Relaxed structures: B5P2AsSb2

In B5P2AsSb2, one Sb atom in 6 (site 2 of 2) was replaced by Sn or Bi. All runs used one cell of 30 atoms, in which the atoms and the lattice relaxed.

Sn substituting for Sb (site 2 of 2) in B5P2AsSb2 (R3m), 1 in 6, spin-polarized, relaxed in r2SCAN (VASP):
30
Lattice="5.1612 -2.9798 -0.0004 5.1604 2.9784 -0.0002 -1.7213 0.9938 14.223" pbc="T T T"
Sb 1.72 -0.993 0.74
Sb 5.161 -0.994 0.74
Sn 3.44 1.986 0.781
B 1.72 -0.993 3.049
B 5.161 -0.994 3.049
B 3.44 1.986 3.058
P 1.727 0.997 3.655
P 5.153 0.997 3.655
P 8.601 0.983 3.654
B 3.441 -1.981 5.609
B 1.715 0.99 5.609
B 5.165 0.99 5.609
As 3.44 0.002 6.304
As 6.882 -0.002 6.301
As 5.158 2.978 6.304
B 3.44 0.001 8.347
B 6.882 -0.002 8.342
B 5.159 2.978 8.347
Sb 5.162 -0.992 9.228
Sb 3.438 1.987 9.232
Sb 6.88 1.984 9.228
B 1.72 -0.993 11.523
B 5.161 -0.993 11.523
B 3.439 1.986 11.525
P 3.443 -1.984 12.141
P 1.719 0.989 12.141
P 5.157 0.995 12.141
B 3.443 -1.985 14.055
B 1.719 0.99 14.056
B 5.158 0.994 14.056

Sn substituting for Sb (site 2 of 2) in B5P2AsSb2 (R3m), 1 in 6, spin-polarized, relaxed in PBEsol (GPAW):
30
Lattice="5.1348 -2.9646 -0.0007 5.133 2.9615 -0.0004 -1.7131 0.9891 14.1522" pbc="T T T"
Sb 1.711 -0.988 0.741
Sb 5.133 -0.989 0.74
Sn 3.421 1.975 0.781
B 1.711 -0.988 3.028
B 5.134 -0.989 3.027
B 3.421 1.975 3.045
P 1.718 0.991 3.629
P 5.125 0.991 3.628
P 8.556 0.977 3.628
B 3.423 -1.97 5.581
B 1.705 0.984 5.581
B 5.138 0.984 5.581
As 3.422 0.002 6.272
As 6.846 -0.003 6.269
As 5.13 2.961 6.272
B 3.423 0.001 8.314
B 6.847 -0.003 8.308
B 5.131 2.961 8.314
Sb 5.135 -0.987 9.189
Sb 3.418 1.976 9.193
Sb 6.843 1.972 9.189
B 5.134 -0.988 11.462
B 3.42 1.976 11.464
B 6.843 1.973 11.462
P 3.425 -1.974 12.073
P 1.71 0.984 12.073
P 5.129 0.989 12.073
B 3.428 -1.973 13.988
B 1.711 0.981 13.988
B 5.128 0.99 13.988

Bi substituting for Sb (site 2 of 2) in B5P2AsSb2 (R3m), 1 in 6, relaxed in r2SCAN (VASP):
30
Lattice="5.1954 -2.9996 0.0001 5.1955 2.9996 0 -1.7317 0.9998 14.1927" pbc="T T T"
Sb 1.732 -1 0.722
Sb 5.196 -1 0.722
Bi 3.464 2 0.743
B 1.732 -1 3.036
B 5.195 -1 3.036
B 3.464 2 3.1
P 3.464 -1.998 3.657
P 1.731 0.999 3.657
P 5.196 0.999 3.657
B 3.464 -1.995 5.61
B 1.728 0.997 5.61
B 5.2 0.997 5.61
As 3.464 0.002 6.3
As 6.929 -0.001 6.298
As 5.194 2.999 6.3
B 3.464 0.001 8.346
B 6.928 -0.001 8.341
B 5.195 2.999 8.346
Sb 5.197 -0.999 9.198
Sb 3.462 2.001 9.201
Sb 6.927 1.998 9.198
B 5.197 -0.999 11.493
B 3.462 2.001 11.494
B 6.927 1.998 11.493
P 3.47 -1.996 12.101
P 1.732 0.992 12.101
P 5.189 1.004 12.101
B 3.507 -1.975 14.022
B 1.732 0.95 14.022
B 5.153 1.025 14.022

Bi substituting for Sb (site 2 of 2) in B5P2AsSb2 (R3m), 1 in 6, relaxed in PBEsol (GPAW):
30
Lattice="5.1681 -2.9838 0.0001 5.1681 2.9839 0 -1.7225 0.9945 14.1197" pbc="T T T"
Sb 1.723 -0.995 0.723
Sb 5.168 -0.994 0.723
Bi 3.445 1.989 0.741
B 1.723 -0.995 3.014
B 5.168 -0.994 3.014
B 3.445 1.989 3.081
P 3.446 -1.987 3.63
P 1.721 0.993 3.63
P 5.17 0.994 3.63
B 3.446 -1.984 5.581
B 1.718 0.992 5.58
B 5.172 0.992 5.581
As 3.445 0.002 6.267
As 6.893 -0.001 6.264
As 5.166 2.983 6.267
B 3.445 0.001 8.312
B 6.892 -0.001 8.306
B 5.167 2.983 8.312
Sb 5.17 -0.993 9.158
Sb 3.443 1.99 9.161
Sb 6.891 1.987 9.158
B 5.171 -0.993 11.432
B 3.443 1.991 11.434
B 6.891 1.987 11.432
P 3.452 -1.985 12.032
P 1.723 0.986 12.032
P 5.161 0.999 12.032
B 3.491 -1.963 13.953
B 1.723 0.942 13.953
B 5.123 1.021 13.953
